La5Sb4As (Immm)

La5Sb4As was built from La5P4As (Immm) by replacing P by Sb.

r2SCAN: meta-GGA DFT (VASP), gave the structure
PBEsol: plane-wave DFT (VASP), relaxed for itself
SevenNet-0: machine-learned potential, relaxed for itself

Computing times, on virtual CPUs of a shared Intel Xeon server
Method | k-points | One run
r2SCAN (VASP) | 8×8×8 | 29 min on 16 CPUs
PBEsol (VASP) | 8×8×8 | 3.4 min on 16 CPUs
MS-B86bl (VASP) | 8×8×8 | 76 min on 6 CPUs
HSE06 (VASP) | 4×4×4 | 45 min on 16 CPUs
SevenNet-0 | n/a | under 1 s on 1 CPU
One run is the wall time to compute the 10-atom cell from scratch, at fixed geometry with those k-points, plus any analysis of its bands, orbitals and charges, which differs between methods.

The density of states is a broadened average over interpolated bands, and can be 20% or more from the value at the Fermi level itself.

Orthorhombic, Immm (No. 71), with a = 4.576 Å, b = 6.499 Å, c = 22.970 Å
Sb 4j (1/2, 0, 0.0997), 4j (0, 1/2, 0.1972)
As 2d (0, 1/2, 0)
La 2a (0, 0, 0), 4i (0, 0, 0.2012), 4i (0, 0, 0.4063)

Method | Formation energy (eV/atom) | Volume per atom (Å³) | Bulk modulus (GPa) | Density of states at E_F (states/eV per atom)
r2SCAN | −1.587 | 34.16 | n/a | 0.07
PBEsol | −1.296 | 32.54 | n/a | 0.15
SevenNet-0 | −1.327 | 33.95 | 51 | n/a

It has no band gap in r2SCAN, and the states at the Fermi level are mainly Sb p and La d.

At 0 K, SevenNet-0 finds no imaginary vibration in a supercell of 40 atoms.